Computed properties of Ti3HfCN3 (I4mm)

The starting structure is that of TiN (Fm-3m), with 1/4 of the Ti replaced by Hf and 1/4 of the N replaced by C in one ordered arrangement.

Method
r2SCAN: meta-GGA DFT, gave the structure
HSE06: hybrid DFT, relaxed for itself

Computing times, on virtual CPUs of a shared Intel Xeon server
Method | k-points | One run
r2SCAN | 13×13×13 | 3.7 min on 1 CPU
r2SCAN+D3(BJ) | 13×13×13 | 2.5 min on 1 CPU
HSE06 | 11×11×11 | 2.6 min on 12 CPUs
PBEsol+DMFT (w2dynamics) | 12×12×12 | not given
One run is the wall time to compute the 8-atom cell from scratch, at fixed geometry with those k-points, plus any analysis of its bands, orbitals and charges, which differs between methods. DMFT's k-points and times are for primitive cells, which can have fewer atoms, and one run covers its bands and all the iterations of its loop.

The formation energy's elemental references include diamond-cubic C. The resistivity is only the part that phonons cause in a perfect, ordered crystal, by the Boltzmann equation with harmonic phonons and no thermal expansion. In tests, half of 74 compounds measured 1.1 to 2 times r2SCAN's value, or 1.2 to 2.1 times PBEsol's, in part from their defects. A quarter measured more, carbides often several times as much, and a few about a third less than was computed. Spin-orbit coupling is left out, and can matter with Hf: in tests with Ta, W, Re, Ir and Pt, leaving it out put the resistivity 4 to 36% low. The mean over directions is the inverse of the mean conductivity, and is near a polycrystal's value. HSE06 tends to make a metal's bands too wide and its moments too large, so a GGA is often nearer to measurement.

Structure
{"space_group": "I4mm (No. 107)", "abc_angstrom": [4.339, 4.339, 8.716], "angles": [90, 90, 90], "sites": [["C", "2a", 0, 0, 0.7544], ["N", "2a", 0, 0, 0.2474], ["N", "4b", 0, 0.5, 0.4998], ["Ti", "2a", 0, 0, 0.9935], ["Ti", "4b", 0, 0.5, 0.2509], ["Hf", "2a", 0, 0, 0.5033]]}

Properties
Formation energy (eV/atom): r2SCAN gives −1.726, HSE06 gives −1.629
Volume per atom (Å³): r2SCAN gives 10.26, HSE06 gives 10.13
Resistivity from phonons at 300 K (mean over directions), in μΩ cm: r2SCAN gives 20.5

It has no band gap in r2SCAN, and the states at the Fermi level are mainly Ti d. It has none in HSE06 either. Dynamical mean-field theory (PBEsol+DMFT in w2dynamics; U = 4.6 eV and J = 0.57 eV on Ti d; a static U of 6 eV on N p) describes the paramagnet at 600 K. Such results depend on U and J, and some true Mott insulators stay metals. The paramagnet is a Fermi liquid. It has a mass enhancement of 1.1 and no large unscreened d moment.

Stability
At 0 K, r2SCAN finds no imaginary vibration in a supercell of 512 atoms.